Relaxed structures: Hf2CoNi3Si4

Shear strain was applied to Hf2CoNi3Si4 between [001] and [010]. The strain is the decrease of the right angle between them, in hundredths of a radian. Indices refer to the conventional cell of the ordered crystal (Cm). On the tetragonal axes of the simpler crystal in which Co and Ni aren't told apart, [001] is of the type <100> and [010] is of the type <100>. Only the atoms relaxed in the strained cells.

Hf2CoNi3Si4 (Cm), relaxed in r2SCAN (VASP):
{"group": "Cm", "cell": {"a": 10.311, "b": 3.711, "c": 7.424, "beta": 111.15}, "sites": [["Co", "2a", 0.2487, 0, 0.8742], ["Hf", "2a", 0.0033, 0, 0.5022], ["Hf", "2a", 0.4971, 0.5, 0.9982], ["Ni", "2a", 0.2493, 0.5, 0.1236], ["Ni", "2a", 0.2504, 0.5, 0.6266], ["Ni", "2a", 0.2515, 0, 0.3755], ["Si", "2a", 0.1187, 0.5, 0.3092], ["Si", "2a", 0.12, 0.5, 0.8103], ["Si", "2a", 0.3803, 0, 0.1887], ["Si", "2a", 0.3806, 0, 0.6916]]}

Hf2CoNi3Si4 (Cm), +0.75% shear strain between [001] and [010], relaxed in r2SCAN (VASP):
10
Lattice="-1.8673 -1.8626 -4.808 -1.8534 1.8487 -4.808 7.424 0.0278 0.0001" pbc="T T T"
Hf 3.701 0.014 -9.589
Ni -1.871 -0.01 -7.206
Ni 1.86 0.01 -7.216
Si 3.709 0.013 -5.962
Si -0.007 0 -5.949
Si -0.015 -0.002 -3.657
Si 3.719 0.016 -3.66
Ni 1.852 0.007 -2.418
Co 5.564 0.021 -2.391
Hf 3.716 0.014 -0.032

Hf2CoNi3Si4 (Cm), +0.75% shear strain between [001] and [010], relaxed in PBEsol (VASP):
10
Lattice="-1.8632 -1.8581 -4.8007 -1.8493 1.8442 -4.8007 7.408 0.0278 0" pbc="T T T"
Hf 3.693 0.014 -9.577
Ni -1.864 -0.009 -7.194
Ni 1.853 0.009 -7.205
Si 3.7 0.013 -5.953
Si -0.006 0 -5.939
Si -0.016 -0.002 -3.652
Si 3.712 0.016 -3.656
Ni 1.848 0.007 -2.415
Co 5.552 0.02 -2.388
Hf 3.708 0.014 -0.028

Hf2CoNi3Si4 (Cm), +1.5% shear strain between [001] and [010], relaxed in r2SCAN (VASP):
10
Lattice="-1.8743 -1.8696 -4.808 -1.8464 1.8417 -4.808 7.424 0.0557 0.0001" pbc="T T T"
Hf 3.701 0.028 -9.589
Ni -1.871 -0.019 -7.206
Ni 1.86 0.019 -7.216
Si 3.709 0.027 -5.961
Si -0.007 0.001 -5.95
Si -0.015 -0.004 -3.657
Si 3.719 0.032 -3.66
Ni 1.852 0.014 -2.418
Co 5.564 0.041 -2.391
Hf 3.716 0.028 -0.032

Hf2CoNi3Si4 (Cm), +1.5% shear strain between [001] and [010], relaxed in PBEsol (VASP):
10
Lattice="-1.8702 -1.8651 -4.8007 -1.8424 1.8373 -4.8007 7.408 0.0556 0" pbc="T T T"
Hf 3.693 0.028 -9.576
Ni -1.864 -0.019 -7.194
Ni 1.853 0.019 -7.205
Si 3.7 0.027 -5.953
Si -0.006 0.001 -5.939
Si -0.016 -0.004 -3.652
Si 3.712 0.032 -3.655
Ni 1.848 0.014 -2.415
Co 5.552 0.041 -2.388
Hf 3.708 0.028 -0.029

Hf2CoNi3Si4 (Cm), +2.25% shear strain between [001] and [010], relaxed in r2SCAN (VASP):
10
Lattice="-1.8812 -1.8766 -4.808 -1.8395 1.8347 -4.808 7.424 0.0835 0.0001" pbc="T T T"
Hf 3.701 0.042 -9.589
Ni -1.871 -0.029 -7.206
Ni 1.86 0.029 -7.216
Si 3.709 0.04 -5.961
Si -0.007 0.001 -5.95
Si -0.015 -0.006 -3.657
Si 3.719 0.048 -3.659
Ni 1.852 0.021 -2.419
Co 5.564 0.062 -2.391
Hf 3.716 0.042 -0.032

Hf2CoNi3Si4 (Cm), +2.25% shear strain between [001] and [010], relaxed in PBEsol (VASP):
10
Lattice="-1.8771 -1.8721 -4.8007 -1.8355 1.8303 -4.8007 7.408 0.0833 0" pbc="T T T"
Hf 3.693 0.042 -9.576
Ni -1.864 -0.028 -7.194
Ni 1.853 0.028 -7.205
Si 3.7 0.04 -5.953
Si -0.006 0.001 -5.94
Si -0.016 -0.006 -3.652
Si 3.712 0.048 -3.655
Ni 1.848 0.022 -2.415
Co 5.552 0.061 -2.388
Hf 3.708 0.042 -0.029
